Relaxed structures: InAl5N6

The amount of O in InAl5N6 was varied, by putting it in place of one N atom (site 2 of 6) in cells of 48 and 12 atoms. In each cell the atoms and the lattice relaxed.

O substituting for N (site 2 of 6) in InAl5N6 (P3m1), 4.17% O, relaxed in PBEsol (VASP):
{"group": "P3m1", "cell": {"a": 6.348, "c": 15.553}, "sites": [["Al", "1a", 0, 0, 0.0092], ["Al", "1a", 0, 0, 0.3345], ["Al", "1a", 0, 0, 0.6537], ["Al", "1c", "2/3", "1/3", 0.1747], ["Al", "1c", "2/3", "1/3", 0.4933], ["Al", "3d", 0.1668, 0.3336, 0.4939], ["Al", "3d", 0.1713, 0.3427, 0.1738], ["Al", "3d", 0.5002, 0.0003, 0.6532], ["Al", "3d", 0.5004, 0.0009, 0.3337], ["Al", "3d", 0.5008, 0.0016, 0.0137], ["In", "1c", "2/3", "1/3", 0.8353], ["In", "3d", 0.1672, 0.3344, 0.8352], ["N", "1a", 0, 0, 0.4551], ["N", "1a", 0, 0, 0.7739], ["N", "1c", "2/3", "1/3", 0.2961], ["N", "1c", "2/3", "1/3", 0.6143], ["N", "1c", "2/3", "1/3", 0.9794], ["N", "3d", 0.0006, 0.5003, 0.4547], ["N", "3d", 0.1658, 0.3315, 0.2945], ["N", "3d", 0.1661, 0.3322, 0.9827], ["N", "3d", 0.1666, 0.3333, 0.6148], ["N", "3d", 0.5004, 0.0008, 0.7732], ["N", "3d", 0.5008, 0.0017, 0.1374], ["O", "1a", 0, 0, 0.1379]]}

O substituting for N (site 2 of 6) in InAl5N6 (P3m1), 16.7% O, spin-polarized, relaxed in PBEsol (VASP):
12
Lattice="2.7655 1.5967 0 -2.7655 1.5967 0 0 0 15.9021" pbc="T T T"
Al 0.922 1.597 0.398
N 0 0 0.616
O 0.922 1.597 2.503
Al 0 0 2.726
N 0 0 4.621
Al 0.922 1.597 5.221
N 0.922 1.597 7.105
Al 0 0 7.698
N 0 0 9.581
Al 0.922 1.597 10.169
N 0.922 1.597 12.036
In 0 0 13.021
